Relaxed structures: Sc2AlSi2

In Sc2AlSi2, one Si atom in 12 was replaced by Ga, Ge or Sb. All runs used one cell of 30 atoms, in which the atoms and the lattice relaxed.

Sc2AlSi2 (C2/m), relaxed in r2SCAN:
{"group": "C2/m", "cell": {"a": 6.765, "b": 8.076, "c": 3.935, "beta": 125.55}, "sites": [["Al", "2c", 0, 0, 0.5], ["Sc", "4g", 0, 0.2915, 0], ["Si", "4i", 0.2123, 0.5, 0.7123]]}

Sc2AlSi2 (C2/m), relaxed in PBEsol:
{"group": "C2/m", "cell": {"a": 6.739, "b": 7.99, "c": 3.918, "beta": 125.53}, "sites": [["Al", "2c", 0, 0, 0.5], ["Sc", "4g", 0, 0.292, 0], ["Si", "4i", 0.2126, 0.5, 0.7126]]}

Sc2AlSi2 (C2/m), relaxed in HSE06:
{"group": "C2/m", "cell": {"a": 6.749, "b": 8.071, "c": 3.943, "beta": 125.73}, "sites": [["Al", "2c", 0, 0, 0.5], ["Sc", "4g", 0, 0.2917, 0], ["Si", "4i", 0.2121, 0.5, 0.712]]}

Sc2AlSi2 (started in C2/m), relaxed in HISS:
{"group": "Immm", "cell": {"a": 3.935, "b": 5.453, "c": 8.061}, "sites": [["Al", "2b", 0, 0.5, 0.5], ["Sc", "4i", 0, 0, 0.2919], ["Si", "4g", 0, 0.288, 0]]}

Ga substituting for Si in Sc2AlSi2 (C2/m), 1 in 12, relaxed in r2SCAN:
30
Lattice="7.9004 -0.0008 0 0 0 8.1062 -1.9743 -8.2441 4.0531" pbc="T T T"
Al 5.924 0 0
Sc 1.977 -2.751 1.688
Sc 5.924 -2.741 1.684
Sc 0 -0.024 2.386
Al 0.003 -8.243 4.053
Si 1.976 -6.66 4.053
Ga 5.926 -6.683 4.053
Si 1.975 -4.325 4.053
Si 5.926 -4.312 4.053
Al 3.954 -2.753 4.053
Al -0.003 -2.749 4.053
Si 1.981 -1.171 4.053
Si 5.919 -1.16 4.053
Sc 0.018 -5.489 5.75
Sc 0 -0.024 5.72
Sc 3.933 -5.486 5.751
Sc 1.976 -8.242 6.42
Sc 1.977 -2.751 6.419
Sc 5.924 -2.741 6.422
Si 0.006 -7.082 8.106
Si 3.944 -7.073 8.106
Al 1.976 -5.492 8.106
Al 5.925 -5.506 8.106
Si -0.003 -3.92 8.106
Si 3.954 -3.907 8.106
Si 0.002 -1.594 8.106
Si 3.949 -1.575 8.106
Sc 1.976 -8.242 9.792
Sc 0.018 -5.489 10.463
Sc 3.933 -5.486 10.461

Ga substituting for Si in Sc2AlSi2 (C2/m), 1 in 12, relaxed in PBEsol:
30
Lattice="7.8643 -0.0007 0 0 0 8.0207 -1.9653 -8.2124 4.0103" pbc="T T T"
Al 5.897 -0.001 0
Sc 1.968 -2.74 1.666
Sc 5.897 -2.731 1.663
Sc 0 -0.025 2.365
Al 0.003 -8.211 4.01
Ga 5.899 -6.66 4.01
Si 1.967 -6.637 4.01
Si 1.966 -4.306 4.01
Si 5.899 -4.296 4.01
Al -0.003 -2.738 4.01
Al 3.935 -2.743 4.01
Si 1.972 -1.169 4.01
Si 5.892 -1.159 4.01
Sc 0.019 -5.466 5.686
Sc 3.914 -5.463 5.687
Sc 0 -0.025 5.656
Sc 1.967 -8.21 6.356
Sc 1.968 -2.74 6.355
Sc 5.897 -2.731 6.358
Si 0.006 -7.052 8.021
Si 3.927 -7.045 8.021
Al 1.967 -5.471 8.021
Al 5.898 -5.485 8.021
Si -0.003 -3.906 8.021
Si 3.936 -3.895 8.021
Si 0.002 -1.584 8.021
Si 3.931 -1.567 8.021
Sc 1.967 -8.21 9.686
Sc 0.019 -5.466 10.356
Sc 3.914 -5.463 10.354

Ga substituting for Si in Sc2AlSi2 (C2/m), 1 in 12, relaxed in HSE06:
30
Lattice="7.9128 -0.0007 0 0 0 8.0999 -1.9775 -8.2214 4.05" pbc="T T T"
Al 5.933 0 0
Sc 1.981 -2.744 1.683
Sc 5.933 -2.733 1.681
Sc 0 -0.026 2.387
Al 0.003 -8.22 4.05
Ga 5.935 -6.665 4.05
Si 1.979 -6.642 4.05
Si 1.978 -4.315 4.05
Si 5.935 -4.299 4.05
Al -0.004 -2.742 4.05
Al 3.96 -2.744 4.05
Si 1.984 -1.167 4.05
Si 5.928 -1.152 4.05
Sc 0.019 -5.473 5.744
Sc 3.938 -5.47 5.745
Sc 0 -0.026 5.713
Sc 1.979 -8.22 6.418
Sc 1.981 -2.744 6.417
Sc 5.933 -2.733 6.419
Si 0.008 -7.066 8.1
Si 3.949 -7.052 8.1
Al 1.979 -5.476 8.1
Al 5.934 -5.492 8.1
Si -0.003 -3.91 8.1
Si 3.961 -3.893 8.1
Si 0.002 -1.592 8.1
Si 3.955 -1.57 8.1
Sc 1.979 -8.22 9.782
Sc 0.019 -5.473 10.456
Sc 3.938 -5.47 10.455

Ga substituting for Si in Sc2AlSi2 (C2/m), 1 in 12, relaxed in HISS:
30
Lattice="7.894 -0.0009 0 0 0 8.0899 -1.9726 -8.1838 4.0449" pbc="T T T"
Sc 1.975 -2.731 1.679
Sc 5.919 -2.72 1.678
Sc 0 -0.025 2.384
Al 0.001 -8.181 4.045
Al 3.948 -8.182 4.045
Si 1.975 -6.611 4.045
Ga 5.921 -6.633 4.045
Si 1.973 -4.297 4.045
Si 5.921 -4.28 4.045
Al -0.005 -2.729 4.045
Al 3.952 -2.732 4.045
Si 1.979 -1.16 4.045
Si 5.915 -1.146 4.045
Sc 0.018 -5.45 5.735
Sc 3.931 -5.446 5.736
Sc 0 -0.025 5.706
Sc 1.975 -8.183 6.412
Sc 1.975 -2.731 6.411
Sc 5.919 -2.72 6.412
Si 0.008 -7.034 8.09
Si 3.94 -7.02 8.09
Al 1.975 -5.452 8.09
Al 5.92 -5.467 8.09
Si -0.003 -3.893 8.09
Si 3.951 -3.874 8.09
Si 0.002 -1.587 8.09
Si 3.946 -1.563 8.09
Sc 1.975 -8.183 9.768
Sc 0.018 -5.45 10.445
Sc 3.931 -5.446 10.444

Ge substituting for Si in Sc2AlSi2 (C2/m), 1 in 12, relaxed in r2SCAN:
30
Lattice="7.8691 0.0006 0 0 0 8.0759 -1.9679 -8.2938 4.038" pbc="T T T"
Sc 1.968 -2.763 1.687
Sc 5.901 -2.761 1.684
Sc -0.001 -0.012 2.363
Sc 3.935 0.001 2.352
Si 1.967 -6.702 4.038
Ge 5.901 -6.709 4.038
Si 1.967 -4.356 4.038
Si 5.901 -4.314 4.038
Al 0.006 -2.758 4.038
Al 3.928 -2.758 4.038
Si 1.969 -1.167 4.038
Si 5.9 -1.174 4.038
Sc 0.009 -5.519 5.73
Sc 3.924 -5.519 5.73
Sc -0.001 -0.012 5.713
Sc 3.935 0.001 5.723
Sc 1.968 -2.763 6.389
Sc 5.901 -2.761 6.392
Si -0.002 -7.119 8.076
Si 3.936 -7.119 8.076
Al 1.967 -5.53 8.076
Al 5.902 -5.526 8.076
Si 0.002 -3.938 8.076
Si 3.933 -3.942 8.076
Si 0.001 -1.601 8.076
Si 3.933 -1.605 8.076
Al 1.984 -0.027 8.076
Al 5.885 -0.028 8.076
Sc 0.009 -5.519 10.422
Sc 3.924 -5.519 10.422

Ge substituting for Si in Sc2AlSi2 (C2/m), 1 in 12, relaxed in PBEsol:
30
Lattice="7.8341 0.0006 0 0 0 7.9904 -1.9592 -8.2631 3.9952" pbc="T T T"
Sc 1.959 -2.753 1.665
Sc 5.875 -2.751 1.662
Sc -0.001 -0.012 2.341
Sc 3.918 0.001 2.331
Si 1.958 -6.678 3.995
Ge 5.875 -6.686 3.995
Si 1.958 -4.338 3.995
Si 5.875 -4.299 3.995
Al 0.006 -2.747 3.995
Al 3.911 -2.748 3.995
Si 1.961 -1.165 3.995
Si 5.873 -1.171 3.995
Sc -0.001 -0.012 5.649
Sc 0.009 -5.498 5.665
Sc 3.907 -5.498 5.665
Sc 3.918 0.001 5.659
Sc 1.959 -2.753 6.325
Sc 5.875 -2.751 6.328
Si -0.002 -7.091 7.99
Si 3.918 -7.092 7.99
Al 1.958 -5.51 7.99
Al 5.875 -5.506 7.99
Si 0.002 -3.924 7.99
Si 3.915 -3.928 7.99
Si 0.001 -1.592 7.99
Si 3.915 -1.597 7.99
Al 1.975 -0.026 7.99
Al 5.859 -0.027 7.99
Sc 0.009 -5.498 10.316
Sc 3.907 -5.498 10.316

Ge substituting for Si in Sc2AlSi2 (C2/m), 1 in 12, relaxed in HSE06:
30
Lattice="7.8904 0.0007 0 0 0 8.0727 -1.9733 -8.2465 4.0364" pbc="T T T"
Sc 1.973 -2.747 1.683
Sc 5.917 -2.745 1.68
Sc -0.001 -0.013 2.365
Sc 3.946 0.001 2.354
Si 1.972 -6.662 4.036
Ge 5.918 -6.67 4.036
Si 1.972 -4.332 4.036
Si 5.917 -4.292 4.036
Al 0.006 -2.743 4.036
Al 3.939 -2.742 4.036
Si 1.974 -1.16 4.036
Si 5.916 -1.166 4.036
Sc 0.011 -5.488 5.725
Sc 3.933 -5.487 5.726
Sc -0.001 -0.013 5.707
Sc 3.946 0.001 5.719
Sc 1.973 -2.747 6.39
Sc 5.917 -2.745 6.392
Si -0.002 -7.08 8.073
Si 3.945 -7.079 8.073
Al 1.972 -5.499 8.073
Al 5.917 -5.495 8.073
Si 0.002 -3.914 8.073
Si 3.943 -3.919 8.073
Si 0.001 -1.591 8.073
Si 3.944 -1.596 8.073
Al 1.99 -0.026 8.073
Al 5.9 -0.026 8.073
Sc 0.011 -5.488 10.42
Sc 3.933 -5.487 10.419

Ge substituting for Si in Sc2AlSi2 (C2/m), 1 in 12, relaxed in HISS:
30
Lattice="7.8729 0.0003 0 0 0 8.0639 -1.9686 -8.203 4.032" pbc="T T T"
Sc 1.969 -2.732 1.68
Sc 5.904 -2.731 1.678
Sc -0.001 -0.013 2.364
Si 1.968 -6.627 4.032
Ge 5.905 -6.633 4.032
Si 1.968 -4.31 4.032
Si 5.904 -4.272 4.032
Al 0.005 -2.73 4.032
Al 3.931 -2.728 4.032
Si 1.97 -1.154 4.032
Si 5.903 -1.16 4.032
Sc 0.011 -5.459 5.718
Sc 3.925 -5.459 5.719
Sc -0.001 -0.013 5.7
Sc 1.969 -8.202 6.385
Sc 1.969 -2.732 6.384
Sc 5.904 -2.731 6.386
Si -0.002 -7.043 8.064
Si 3.937 -7.043 8.064
Al 1.968 -5.47 8.064
Al 5.904 -5.466 8.064
Si 0.002 -3.894 8.064
Si 3.934 -3.897 8.064
Si 0.001 -1.584 8.064
Si 3.935 -1.586 8.064
Al 1.985 -0.025 8.064
Al 5.889 -0.025 8.064
Sc 1.969 -8.202 9.743
Sc 0.011 -5.459 10.41
Sc 3.925 -5.459 10.409

Sb substituting for Si in Sc2AlSi2 (C2/m), 1 in 12, relaxed in r2SCAN:
30
Lattice="7.8805 0.0007 0 0 0 8.0798 -1.9708 -8.4328 4.0399" pbc="T T T"
Sc 1.967 -2.809 1.695
Sc 5.914 -2.802 1.685
Sc 3.943 0 2.347
Sc -0.004 -0.055 2.391
Si 1.968 -6.815 4.04
Sb 5.911 -6.821 4.04
Si 1.969 -4.429 4.04
Si 5.908 -4.25 4.04
Al 0.029 -2.77 4.04
Al 3.91 -2.771 4.04
Si 1.979 -1.167 4.04
Si 5.901 -1.189 4.04
Sc -0.004 -0.055 5.689
Sc 3.943 0 5.733
Sc 0.053 -5.569 5.761
Sc 3.887 -5.571 5.758
Sc 1.967 -2.809 6.385
Sc 5.914 -2.802 6.395
Si -0.001 -7.237 8.08
Si 3.941 -7.237 8.08
Al 1.966 -5.624 8.08
Al 5.914 -5.618 8.08
Si 0.005 -3.996 8.08
Si 3.937 -4.025 8.08
Si 3.936 -1.699 8.08
Si 0.004 -1.643 8.08
Al 2.054 -0.141 8.08
Al 5.827 -0.142 8.08
Sc 0.053 -5.569 10.399
Sc 3.887 -5.571 10.402

Sb substituting for Si in Sc2AlSi2 (C2/m), 1 in 12, relaxed in PBEsol:
30
Lattice="7.8454 0.0007 0 0 0 7.9931 -1.9621 -8.3976 3.9965" pbc="T T T"
Sc 1.958 -2.798 1.673
Sc 5.887 -2.792 1.662
Sc 3.926 0 2.325
Sc -0.004 -0.054 2.367
Si 1.959 -6.785 3.997
Sb 5.885 -6.794 3.997
Si 1.961 -4.409 3.997
Si 5.883 -4.239 3.997
Al 0.03 -2.759 3.997
Al 3.892 -2.762 3.997
Si 1.971 -1.163 3.997
Si 5.874 -1.186 3.997
Sc -0.004 -0.054 5.626
Sc 0.051 -5.544 5.693
Sc 3.871 -5.548 5.691
Sc 3.926 0 5.668
Sc 1.958 -2.798 6.32
Sc 5.887 -2.792 6.331
Si -0.002 -7.205 7.993
Si 3.923 -7.207 7.993
Al 1.957 -5.602 7.993
Al 5.888 -5.595 7.993
Si 0.005 -3.979 7.993
Si 3.919 -4.01 7.993
Si 3.919 -1.691 7.993
Si 0.004 -1.633 7.993
Al 2.044 -0.136 7.993
Al 5.802 -0.137 7.993
Sc 0.051 -5.544 10.293
Sc 3.871 -5.548 10.296

Sb substituting for Si in Sc2AlSi2 (C2/m), 1 in 12, relaxed in HSE06:
30
Lattice="7.8816 0.0016 0 0 0 8.0645 -1.9721 -8.4237 4.0323" pbc="T T T"
Sc 1.967 -2.805 1.691
Sc 5.914 -2.799 1.683
Sc 3.945 0.001 2.342
Sc -0.005 -0.055 2.385
Si 1.967 -6.805 4.032
Sb 5.911 -6.813 4.032
Si 1.97 -4.425 4.032
Si 5.908 -4.249 4.032
Al 0.028 -2.77 4.032
Al 3.911 -2.768 4.032
Si 1.978 -1.166 4.032
Si 5.903 -1.187 4.032
Sc 0.052 -5.564 5.749
Sc 3.887 -5.565 5.747
Sc -0.005 -0.055 5.68
Sc 3.945 0.001 5.722
Sc 1.967 -2.805 6.373
Sc 5.914 -2.799 6.382
Si -0.002 -7.231 8.065
Si 3.941 -7.227 8.064
Al 1.966 -5.617 8.065
Al 5.914 -5.61 8.064
Si 0.004 -3.992 8.064
Si 3.937 -4.018 8.064
Si 3.937 -1.693 8.065
Si 0.004 -1.641 8.064
Al 2.052 -0.138 8.064
Al 5.829 -0.138 8.064
Sc 0.052 -5.564 10.38
Sc 3.887 -5.565 10.382

Sb substituting for Si in Sc2AlSi2 (C2/m), 1 in 12, relaxed in HISS:
30
Lattice="7.8648 0.002 0 0 0 8.0534 -1.9683 -8.3826 4.0267" pbc="T T T"
Sc 1.963 -2.791 1.687
Sc 5.902 -2.785 1.68
Sc 3.937 0.002 2.34
Sc -0.006 -0.054 2.383
Si 1.962 -6.771 4.027
Sb 5.899 -6.78 4.027
Si 1.966 -4.402 4.027
Si 5.895 -4.229 4.027
Al 0.027 -2.758 4.027
Al 3.903 -2.754 4.027
Si 1.974 -1.161 4.027
Si 5.89 -1.182 4.027
Sc 0.051 -5.537 5.74
Sc 3.879 -5.537 5.738
Sc -0.006 -0.054 5.671
Sc 3.937 0.002 5.713
Sc 1.963 -2.791 6.366
Sc 5.902 -2.785 6.374
Si -0.002 -7.196 8.053
Si 3.932 -7.191 8.053
Al 1.962 -5.589 8.053
Al 5.901 -5.583 8.053
Si 0.004 -3.974 8.053
Si 3.928 -3.997 8.053
Si 3.929 -1.682 8.053
Si 0.004 -1.633 8.053
Al 2.047 -0.137 8.053
Al 5.818 -0.136 8.053
Sc 0.051 -5.537 10.367
Sc 3.879 -5.537 10.369
